Trigonal MgMn2F6 from first principles

The starting structure is a calculated one from the Alexandria database (agm005587056).

The geometry is from r2SCAN (our DFT code, 500 eV cutoff) under symmetry constraints. Single-point runs followed with G0W0@r2SCAN (VASP). Values from PBEsol (our DFT code) follow a separate relaxation.

Computing times, on virtual CPUs of a shared Intel Xeon server
Method | k-points | One run
r2SCAN (our DFT code) | 6×6×6 | 92 s on 2 CPUs
r2SCAN (VASP) | 6×6×6 | not given
PBEsol (our DFT code) | 6×6×6 | 1.8 min on 1 CPU
TM (VASP) | 6×6×6 | not given
r2SCAN+rVV10 (our DFT code) | 6×6×6 | 63 s on 1 CPU
HSE06 (our DFT code) | 6×6×6 | 85 s on 8 CPUs
HSE12 (our DFT code) | 3×3×3 | 2.7 min on 1 CPU
G0W0@r2SCAN (VASP) | 4×4×4 | not given
PBEsol+DMFT (w2dynamics) | 8×8×8 | not given
One run is the wall time to compute the 9-atom cell from scratch, at fixed geometry with those k-points, plus any analysis of its bands, orbitals and charges, which differs between methods. DMFT's k-points and times are for primitive cells, which can have fewer atoms, and one run covers its bands and all the iterations of its loop.

The G0W0@r2SCAN gap is rough, as its basis and k-mesh aren't fully converged. The formation energy's elemental references include antiferromagnetic fcc Mn. Bulk MgMn2F6 was computed with parallel spins. At its relaxed geometry under PBEsol, the lower of two antiparallel starts ends within 15 meV per magnetic atom, so the true order is left open.

data_MgMn2F6
_symmetry_space_group_name_H-M 'R-3'
_symmetry_Int_Tables_number 148
_cell_length_a 5.566
_cell_length_b 5.566
_cell_length_c 15.025
_cell_angle_alpha 90
_cell_angle_beta 90
_cell_angle_gamma 120
loop_
_atom_site_label
_atom_site_fract_x
_atom_site_fract_y
_atom_site_fract_z
F1 0.2925 0.2447 0.0855
Mg1 0 0 0
Mn1 0 0 0.1958

Band gap (eV): r2SCAN gives 3.14, G0W0@r2SCAN gives 6.60, PBEsol gives 2.28
Formation energy (eV/atom): r2SCAN gives −3.118, PBEsol gives −2.595
Spin moment per atom (μB): r2SCAN gives 1.11, PBEsol gives 1.11
Volume per atom (Å³): r2SCAN gives 14.93, PBEsol gives 15.25
Bulk modulus (GPa): PBEsol gives 17
Harmonic-mean electron mass (m_e): r2SCAN gives 0.584, PBEsol gives 0.581

In r2SCAN the valence edge is mainly Mn d and F p. The machine-learned potential MACE-MPA-0 disagrees on the bulk modulus, giving 43 GPa. Dynamical mean-field theory (PBEsol+DMFT in w2dynamics; U = 6.8 eV and J = 0.76 eV on Mn d; a static U of 12 eV on F p) describes the paramagnet at 600 K. Such results depend on U and J, and a gap is typically 0.6 eV off. The paramagnet is an insulator, whose gap is set by a wide band with few states. It has a gap of about 6.9 eV and unscreened d moments of up to 4.9 μB.

At 0 K, PBEsol finds no imaginary vibration at the zone centre.